Crystal record: CaCoGeO4 (Pnma)

The starting structure is Materials Project mp-1213999.

Method
VASP relaxed the atoms and the lattice in PBE+U, with PBE PAW potentials (O, Ca_pv, Co, Ge_d), a 520 eV cutoff, Gaussian smearing of 0.05 eV, U = 3.32 eV on Co d and 2×4×5 k-points along the computed cell's own vectors. r2SCAN was run once at that geometry, with no U, from the same starting spins. The spins are collinear and spin–orbit coupling is left out, so no moment has an orbital part. An atom's moment is the part within a sphere round it, so the atoms' moments needn't add up to the cell's. In a test, such moments on V to Ni lay typically 0.2 to 0.4 μB from measured ordered moments. In a test, a search of spin orders like the one below ended with antiparallel spins for three in four known antiferromagnets, and with parallel ones for seven in eight ferromagnets.

Computing times, on virtual CPUs of a shared server
Method | k-points | Work | Runs | Total CPU time
PBE+U (VASP) | 2×4×5 | 1 cell of 28 atoms, relaxed | 4 | 5.2 h
r2SCAN (VASP) | 2×4×5 | 1 cell of 28 atoms, fixed geometry | 1 | 1.9 h
A total includes any relaxation, mostly from another method's geometry, and further runs for band edges, spin states, other properties or references, whose cells and meshes can differ.

The PBE+U formation energy is against the pure elements, each relaxed by the same method but with no U on Co. It includes the fitted corrections of Wang et al. (2021) that the Materials Project uses: −0.687 eV for each O and −1.638 eV for each Co. In a test on known compounds, such values lay typically 0.05 eV per atom from measured enthalpies, and over 0.18 in one case of ten. It doesn't show whether the crystal is stable against other compounds.

Results
Net spin moment of the 28-atom cell: PBE+U gives 12.00 μB, r2SCAN gives 12.00 μB
Formation energy: PBE+U gives −2.357 eV/atom
Volume: PBE+U gives 13.26 Å³ per atom

In PBE+U the state given has parallel spins, and a gap at the computed k-points. Its spins started with sizes of 4 μB on Co. The crystal was first relaxed from a start with parallel spins, and two other patterns of signs were then tried at that geometry. The first state is the one given. The nearest other had antiparallel spins that cancel, and lay within 1 meV per atom of Co of it, above or below. So small a difference leaves the true order open. The relaxation kept the symmetry of the atoms and their starting spins. Any distortions of under 0.02 Å were then averaged out.

Structure
The crystal is orthorhombic (Pnma). Its 28-atom cell in fractional coordinates:
a, b, c = 11.369, 6.449, 5.063 Å; α, β, γ = 90°, 90°, 90°
O 0.0803 0.75 0.2276
O 0.9197 0.25 0.7724
O 0.4197 0.25 0.7276
O 0.5803 0.75 0.2724
O 0.1488 0.5318 0.7315
O 0.8512 0.4682 0.2685
O 0.3512 0.4682 0.2315
O 0.8512 0.0318 0.2685
O 0.6488 0.5318 0.7685
O 0.1488 0.9682 0.7315
O 0.6488 0.9682 0.7685
O 0.3512 0.0318 0.2315
O 0.4417 0.75 0.7476
O 0.5583 0.25 0.2524
O 0.0583 0.25 0.2476
O 0.9417 0.75 0.7524
Ca 0.2738 0.75 0.0107
Ca 0.7262 0.25 0.9893
Ca 0.2262 0.25 0.5107
Ca 0.7738 0.75 0.4893
Co 0.5 0.5 0.5
Co 0 0.5 0
Co 0.5 0 0.5
Co 0 0 0
Ge 0.08 0.75 0.5774
Ge 0.92 0.25 0.4226
Ge 0.42 0.25 0.0774
Ge 0.58 0.75 0.9226

Spin moments in μB, in the same order of atoms:
PBE+U: 0.06 0.06 0.06 0.06 0.04 0.04 0.04 0.04 0.04 0.04 0.04 0.04 0.06 0.06 0.06 0.06 0.01 0.01 0.01 0.01 2.73 2.73 2.73 2.73 0.00 0.00 0.00 0.00
r2SCAN: 0.08 0.08 0.08 0.08 0.04 0.04 0.04 0.04 0.04 0.04 0.04 0.04 0.08 0.08 0.08 0.08 0.01 0.01 0.01 0.01 2.70 2.70 2.70 2.70 0.00 0.00 0.00 0.00